Orthorhombic CaLaCoNi from first principles

This crystal was derived from CaLaIrNi (Amm2) by replacing Ir by Co.

Structure relaxed by r2SCAN in our DFT code. Also run on that structure: the hybrid HSE06 (our DFT code). Relaxed separately: PBEsol (VASP) and the machine-learned potential PET-OMat-S.

Computing times, on virtual CPUs of a shared Intel Xeon server
Method | k-points | One run
r2SCAN (our DFT code) | 10×11×11 | 3.8 min on 1 CPU
r2SCAN (VASP) | 10×11×11 | not given
PBEsol (VASP) | 10×11×11 | not given
r2SCAN+rVV10 (our DFT code) | 10×11×11 | 3.6 min on 2 CPUs
HSE06 (our DFT code) | 10×10×10 | 2.1 min on 8 CPUs
PET-OMat-S | n/a | under 1 s on 1 CPU
One run is the wall time to compute the 4-atom cell from scratch, at fixed geometry with those k-points, plus any analysis of its bands, orbitals and charges, which differs between methods.

The properties listed below are for a state with no moment on Co or Ni. The Fermi velocity is from interpolated bands, which at times puts it 10 to 20% too low. HSE06 tends to make a metal's bands too wide and its moments too large, so a GGA is often nearer to measurement. The density of states is a broadened average over interpolated bands, and can be 20% or more from the value at the Fermi level itself.

Property | Method and value
Formation energy (eV/atom) | r2SCAN gives 0.036, PBEsol gives −0.061, PET-OMat-S gives −0.088
Volume per atom (Å³) | r2SCAN gives 22.24, PBEsol gives 21.01, PET-OMat-S gives 22.30
Bulk modulus (GPa) | PET-OMat-S gives 41
Density of states at E_F (states/eV per atom) | r2SCAN gives 0.64, HSE06 gives 0.46, PBEsol gives 0.62
Mean Fermi velocity (10⁵ m/s) | r2SCAN gives 2.4, HSE06 gives 3.6, PBEsol gives 2.0

It has no band gap in r2SCAN. It has none in HSE06 either.

At 0 K, PET-OMat-S finds no imaginary vibration in a supercell of 64 atoms. In r2SCAN it is unstable against its elements.

The crystal is orthorhombic (Amm2). Its primitive cell in POSCAR format:
CaLaCoNi
1.0
3.9684 0 0
0 2.068 5.4192
0 -2.068 5.4192
Ca Ni La Co
1 1 1 1
Direct
0 0.9991 0.9991
0.5 0.4071 0.4071
0.5 0.7186 0.7186
0 0.3044 0.3044